Relaxed structures: ScPtGa

In ScPtGa, every Ga atom was replaced by Al, Zn or In. Each began in the structure of ScPtGa, and the atoms and the lattice relaxed within its symmetry.

ScPtGa (P-62m), relaxed in PBEsol (our DFT code):
{"group": "P-62m", "cell": {"a": 7.186, "c": 3.401}, "sites": [["Ga", "3g", 0, 0.2713, 0.5], ["Pt", "1a", 0, 0, 0], ["Pt", "2d", "1/3", "2/3", 0.5], ["Sc", "3f", 0, 0.6022, 0]]}

ScPtGa (P-62m), relaxed in BEEF-vdW (VASP):
{"group": "P-62m", "cell": {"a": 7.314, "c": 3.45}, "sites": [["Ga", "3g", 0, 0.2721, 0.5], ["Pt", "1a", 0, 0, 0], ["Pt", "2d", "1/3", "2/3", 0.5], ["Sc", "3f", 0, 0.6032, 0]]}

ScPtGa (P-62m), relaxed in HISS+SOC (our DFT code):
{"group": "P-62m", "cell": {"a": 7.219, "c": 3.407}, "sites": [["Ga", "3g", 0, 0.2709, 0.5], ["Pt", "1a", 0, 0, 0], ["Pt", "2d", "1/3", "2/3", 0.5], ["Sc", "3f", 0, 0.6027, 0]]}

ScPtAl (P-62m), relaxed in PBEsol (our DFT code) (doubtful: the k-mesh, or the interpolation on it, may be too coarse):
{"group": "P-62m", "cell": {"a": 7.145, "c": 3.492}, "sites": [["Al", "3g", 0, 0.2628, 0.5], ["Pt", "1a", 0, 0, 0], ["Pt", "2d", "1/3", "2/3", 0.5], ["Sc", "3f", 0, 0.5958, 0]]}

ScPtAl (P-62m), relaxed in BEEF-vdW (VASP) (doubtful: the k-mesh, or the interpolation on it, may be too coarse):
{"group": "P-62m", "cell": {"a": 7.244, "c": 3.526}, "sites": [["Al", "3g", 0, 0.2635, 0.5], ["Pt", "1a", 0, 0, 0], ["Pt", "2d", "1/3", "2/3", 0.5], ["Sc", "3f", 0, 0.5968, 0]]}

ScPtAl (P-62m), relaxed in HSE06 (our DFT code) (doubtful: the k-mesh, or the interpolation on it, may be too coarse):
{"group": "P-62m", "cell": {"a": 7.215, "c": 3.481}, "sites": [["Al", "3g", 0, 0.2624, 0.5], ["Pt", "1a", 0, 0, 0], ["Pt", "2d", "1/3", "2/3", 0.5], ["Sc", "3f", 0, 0.5956, 0]]}

ScPtAl (P-62m), relaxed in HISS+SOC (our DFT code) (doubtful: the k-mesh, or the interpolation on it, may be too coarse):
{"group": "P-62m", "cell": {"a": 7.191, "c": 3.475}, "sites": [["Al", "3g", 0, 0.2624, 0.5], ["Pt", "1a", 0, 0, 0], ["Pt", "2d", "1/3", "2/3", 0.5], ["Sc", "3f", 0, 0.596, 0]]}

ScPtZn (P-62m), relaxed in HISS+SOC (our DFT code):
{"group": "P-62m", "cell": {"a": 7.028, "c": 3.652}, "sites": [["Pt", "1a", 0, 0, 0], ["Pt", "2d", "1/3", "2/3", 0.5], ["Sc", "3f", 0, 0.5984, 0], ["Zn", "3g", 0, 0.2597, 0.5]]}

ScPtIn (P-62m), relaxed in r2SCAN (our DFT code):
{"group": "P-62m", "cell": {"a": 7.551, "c": 3.537}, "sites": [["In", "3g", 0, 0.2721, 0.5], ["Pt", "1a", 0, 0, 0], ["Pt", "2d", "1/3", "2/3", 0.5], ["Sc", "3f", 0, 0.6, 0]]}

ScPtIn (P-62m), relaxed in PBEsol (our DFT code):
{"group": "P-62m", "cell": {"a": 7.532, "c": 3.472}, "sites": [["In", "3g", 0, 0.2739, 0.5], ["Pt", "1a", 0, 0, 0], ["Pt", "2d", "1/3", "2/3", 0.5], ["Sc", "3f", 0, 0.6018, 0]]}

ScPtIn (P-62m), relaxed in BEEF-vdW (VASP):
{"group": "P-62m", "cell": {"a": 7.676, "c": 3.535}, "sites": [["In", "3g", 0, 0.2741, 0.5], ["Pt", "1a", 0, 0, 0], ["Pt", "2d", "1/3", "2/3", 0.5], ["Sc", "3f", 0, 0.6022, 0]]}

ScPtIn (P-62m), relaxed in HSE06 (our DFT code):
{"group": "P-62m", "cell": {"a": 7.57, "c": 3.517}, "sites": [["In", "3g", 0, 0.2721, 0.5], ["Pt", "1a", 0, 0, 0], ["Pt", "2d", "1/3", "2/3", 0.5], ["Sc", "3f", 0, 0.6001, 0]]}

ScPtIn (P-62m), relaxed in HISS+SOC (our DFT code):
{"group": "P-62m", "cell": {"a": 7.558, "c": 3.489}, "sites": [["In", "3g", 0, 0.2731, 0.5], ["Pt", "1a", 0, 0, 0], ["Pt", "2d", "1/3", "2/3", 0.5], ["Sc", "3f", 0, 0.6021, 0]]}

ScPtAl (P-62m), held on the lattice of ScPtGa, relaxed in r2SCAN (our DFT code):
{"group": "P-62m", "cell": {"a": 7.21, "c": 3.448}, "sites": [["Al", "3g", 0, 0.2628, 0.5], ["Pt", "1a", 0, 0, 0], ["Pt", "2d", "1/3", "2/3", 0.5], ["Sc", "3f", 0, 0.5963, 0]]}

ScPtAl (P-62m), held on the lattice of ScPtGa, relaxed in PBEsol (our DFT code):
{"group": "P-62m", "cell": {"a": 7.187, "c": 3.401}, "sites": [["Al", "3g", 0, 0.265, 0.5], ["Pt", "1a", 0, 0, 0], ["Pt", "2d", "1/3", "2/3", 0.5], ["Sc", "3f", 0, 0.598, 0]]}

ScPtAl (P-62m), held on the lattice of ScPtGa, relaxed in BEEF-vdW (VASP):
{"group": "P-62m", "cell": {"a": 7.314, "c": 3.45}, "sites": [["Al", "3g", 0, 0.2653, 0.5], ["Pt", "1a", 0, 0, 0], ["Pt", "2d", "1/3", "2/3", 0.5], ["Sc", "3f", 0, 0.5988, 0]]}

ScPtAl (P-62m), held on the lattice of ScPtGa, relaxed in HSE06 (our DFT code):
{"group": "P-62m", "cell": {"a": 7.239, "c": 3.428}, "sites": [["Al", "3g", 0, 0.2634, 0.5], ["Pt", "1a", 0, 0, 0], ["Pt", "2d", "1/3", "2/3", 0.5], ["Sc", "3f", 0, 0.5969, 0]]}

ScPtAl (P-62m), held on the lattice of ScPtGa, relaxed in HISS+SOC (our DFT code):
{"group": "P-62m", "cell": {"a": 7.219, "c": 3.407}, "sites": [["Al", "3g", 0, 0.2639, 0.5], ["Pt", "1a", 0, 0, 0], ["Pt", "2d", "1/3", "2/3", 0.5], ["Sc", "3f", 0, 0.598, 0]]}
